Relaxed structures: TiCuBi

In TiCuBi, every Bi atom was replaced by As or Sb. Each began in the structure of TiCuBi, and the atoms and the lattice relaxed within its symmetry.

TiCuAs (P63/mmc), unstable to distortion according to a learned potential, relaxed in PBE (Quantum ESPRESSO):
{"group": "P6_3/mmc", "cell": {"a": 3.953, "c": 6.736}, "sites": [["As", "2c", "1/3", "2/3", 0.25], ["Cu", "2d", "1/3", "2/3", 0.75], ["Ti", "2a", 0, 0, 0]]}

TiCuSb (P63/mmc), held on the lattice of TiCuBi, spin-polarized, relaxed in PBE (Quantum ESPRESSO):
{"group": "P6_3/mmc", "cell": {"a": 4.734, "c": 5.779}, "sites": [["Cu", "2d", "1/3", "2/3", 0.75], ["Sb", "2c", "1/3", "2/3", 0.25], ["Ti", "2a", 0, 0, 0]]}
